Tetragonal Ca4Ga8Sn3Ge from first principles

Ca4Ga8Sn3Ge was modelled from CaGa2Sn (P4/mmm) by replacing 25% of the Sn by Ge in an ordered pattern.

The geometry is from r2SCAN (VASP, 500 eV cutoff) under symmetry constraints. Single-point runs followed with AM05 (VASP). Values from PBEsol (GPAW) and the machine-learned potential PET-MAD-S 1.6 follow a separate relaxation.

Computing times, on virtual CPUs of a shared Intel Xeon server
Method | k-points | One run
r2SCAN (VASP) | 5×5×5 | not given
r2SCAN (GPAW) | 5×5×5 | 22 min on 8 CPUs
PBEsol (GPAW) | 5×5×5 | 7.8 min on 2 CPUs
AM05 (VASP) | 5×5×5 | not given
OFR2 (VASP) | 5×5×5 | not given
PET-MAD-S 1.6 | n/a | under 1 s on 1 CPU
One run is the wall time to compute the 16-atom cell from scratch, at fixed geometry with those k-points, plus any analysis of its bands, orbitals and charges, which differs between methods.

The density of states is a broadened average over interpolated bands, and can be 20% or more from the value at the Fermi level itself.

Property | r2SCAN | PBEsol | PET-MAD-S 1.6 | AM05
Formation energy (eV/atom) | −0.294 | −0.361 | −0.299 | n/a
Volume per atom (Å³) | 21.90 | 21.07 | 21.74 | n/a
Bulk modulus (GPa) | n/a | n/a | 43 | n/a
Density of states within 0.4 eV of E_F (states/eV per atom) | 0.42 | 0.44 | n/a | 0.46

It has no band gap in r2SCAN.

At 0 K, PET-MAD-S 1.6 finds a vibration that is very soft or unstable.

The crystal is tetragonal (I4/mmm). Its primitive cell in fractional coordinates:
a, b, c = 7.694, 7.694, 7.694 Å; α, β, γ = 108.63°, 108.63°, 111.17°
Ca 0.9965 0.0035 0
Ca 0.9965 0.4965 0.4929
Ca 0.5035 0.0035 0.5071
Ca 0.5035 0.4965 0
Ga 0.5032 0.7761 0.7729
Ga 0.5032 0.2302 0.2271
Ga 0.9968 0.7239 0.2271
Ga 0.9968 0.2698 0.7729
Ga 0.7302 0.0032 0.2271
Ga 0.7698 0.4968 0.7729
Ga 0.2761 0.0032 0.7729
Ga 0.2239 0.4968 0.2271
Ge 0.75 0.25 0
Sn 0.75 0.75 0.5
Sn 0.25 0.25 0.5
Sn 0.25 0.75 0